Relaxed structures: Mo2S3Te

In Mo2S3Te, every Mo atom was replaced by V, Zr, Hf or W. Each began in the structure of Mo2S3Te, and the atoms and the lattice relaxed within its symmetry.

Zr2S3Te (P3m1), relaxed in PBE+D3(BJ):
{"group": "P3m1", "cell": {"a": 3.594, "c": 12.517}, "sites": [["S", "1b", "1/3", "2/3", 0.3906], ["S", "1c", "2/3", "1/3", 0.6166], ["S", "1c", "2/3", "1/3", 0.8652], ["Te", "1b", "1/3", "2/3", 0.1103], ["Zr", "1b", "1/3", "2/3", 0.7406], ["Zr", "1c", "2/3", "1/3", 0.2768]]}

Hf2S3Te (P3m1), relaxed in PBE+D3(BJ):
{"group": "P3m1", "cell": {"a": 3.557, "c": 12.607}, "sites": [["Hf", "1b", "1/3", "2/3", 0.7404], ["Hf", "1c", "2/3", "1/3", 0.2763], ["S", "1b", "1/3", "2/3", 0.3901], ["S", "1c", "2/3", "1/3", 0.6176], ["S", "1c", "2/3", "1/3", 0.8642], ["Te", "1b", "1/3", "2/3", 0.1114]]}

V2S3Te (P3m1), held on the lattice of Mo2S3Te, spin-polarized, relaxed in PBE+D3(BJ):
{"group": "P3m1", "cell": {"a": 3.232, "c": 12.469}, "sites": [["S", "1b", "1/3", "2/3", 0.3828], ["S", "1c", "2/3", "1/3", 0.6253], ["S", "1c", "2/3", "1/3", 0.8598], ["Te", "1b", "1/3", "2/3", 0.1164], ["V", "1b", "1/3", "2/3", 0.7423], ["V", "1c", "2/3", "1/3", 0.2734]]}
